Relaxed structures: VNbO4

Shear strain was applied to VNbO4 between [001] and [100]. The strain is the decrease of the right angle between them, in hundredths of a radian. Indices refer to the conventional cell of the ordered crystal (P21/m). Only the atoms relaxed in the strained cells.

VNbO4 (P21/m), +2.25% shear strain between [001] and [100], spin-polarized, relaxed in PBEsol (VASP):
{"group": "P2_1/m", "cell": {"a": 6.132, "b": 3.893, "c": 8.839, "beta": 91.28}, "sites": [["Nb", "2e", 0.0049, 0.25, 0.8497], ["O", "2e", 0.0063, 0.75, 0.9159], ["O", "2e", 0.2417, 0.75, 0.2679], ["O", "2e", 0.2478, 0.25, 0.7348], ["O", "2e", 0.4984, 0.75, 0.5865], ["V", "2e", 0.4991, 0.25, 0.6209]]}

VNbO4 (P21/m), +4.5% shear strain between [001] and [100], spin-polarized, relaxed in PBEsol (VASP):
{"group": "P2_1/m", "cell": {"a": 6.133, "b": 3.893, "c": 8.84, "beta": 92.57}, "sites": [["Nb", "2e", 0.0075, 0.25, 0.8498], ["O", "2e", 0.0106, 0.75, 0.9161], ["O", "2e", 0.2425, 0.75, 0.2676], ["O", "2e", 0.2468, 0.25, 0.7348], ["O", "2e", 0.4943, 0.75, 0.5862], ["V", "2e", 0.4958, 0.25, 0.6208]]}

VNbO4 (P21/m), +6.75% shear strain between [001] and [100], spin-polarized, relaxed in PBEsol (VASP):
{"group": "P2_1/m", "cell": {"a": 6.135, "b": 3.893, "c": 8.843, "beta": 93.86}, "sites": [["Nb", "2e", 0.0115, 0.25, 0.8501], ["O", "2e", 0.0169, 0.75, 0.9168], ["O", "2e", 0.2409, 0.75, 0.2683], ["O", "2e", 0.2483, 0.25, 0.7356], ["O", "2e", 0.4926, 0.75, 0.5859], ["V", "2e", 0.4941, 0.25, 0.6208]]}
